Crystal record: Sn2Zr3CGe4 (Imm2)

Sn2Zr3CGe4 was modelled from Sn2Si3CGe4 (Imm2; itself made from SiGe by substitution) by replacing Si by Zr.

We optimised the atoms and lattice with plane-wave r2SCAN in VASP, keeping the symmetry. For comparison we relaxed it with PBEsol (VASP) and the machine-learned potential PET-OMAD-S.

Computing times, on virtual CPUs of a shared Intel Xeon server
Method | k-points | One run
r2SCAN (VASP) | 7×7×7 | 3.3 min on 16 CPUs
PBEsol (VASP) | 7×7×7 | 3.4 min on 8 CPUs
SCAN (VASP) | 7×7×7 | 13 min on 8 CPUs
PET-OMAD-S | n/a | under 1 s on 1 CPU
One run is the wall time to compute the 10-atom cell from scratch, at fixed geometry with those k-points, plus any analysis of its bands, orbitals and charges, which differs between methods.

A machine-learned potential finds that this structure, once disturbed, distorts and gains at least 371 meV per atom. The formation energy's elemental references include diamond-cubic C. The density of states is a broadened average over interpolated bands, and can be 20% or more from the value at the Fermi level itself.

data_Sn2Zr3CGe4
_symmetry_space_group_name_H-M 'Imm2'
_symmetry_Int_Tables_number 44
_cell_length_a 4.138
_cell_length_b 4.144
_cell_length_c 30.019
_cell_angle_alpha 90
_cell_angle_beta 90
_cell_angle_gamma 90
loop_
_atom_site_label
_atom_site_fract_x
_atom_site_fract_y
_atom_site_fract_z
C1 0 0.5 0.1529
Zr1 0 0 0.3991
Zr2 0 0 0.7912
Zr3 0 0 0.1819
Ge1 0.5 0 0.4551
Ge2 0 0.5 0.3459
Ge3 0.5 0 0.2373
Ge4 0.5 0 0.0614
Sn1 0 0 0.0085
Sn2 0 0 0.6167

At 0 K, PET-OMAD-S finds it unstable, with imaginary vibration at the zone centre (down to 65i cm⁻¹). In r2SCAN it is unstable against its elements.

Method | Formation energy (eV/atom) | Volume per atom (Å³) | Density of states at E_F (states/eV per atom)
r2SCAN | 0.203 | 25.74 | 0.17
PBEsol | 0.309 | 25.13 | 0.34
PET-OMAD-S | 0.293 | 25.02 | n/a

It has no band gap in r2SCAN, and the states at the Fermi level are mainly Zr d and Ge p.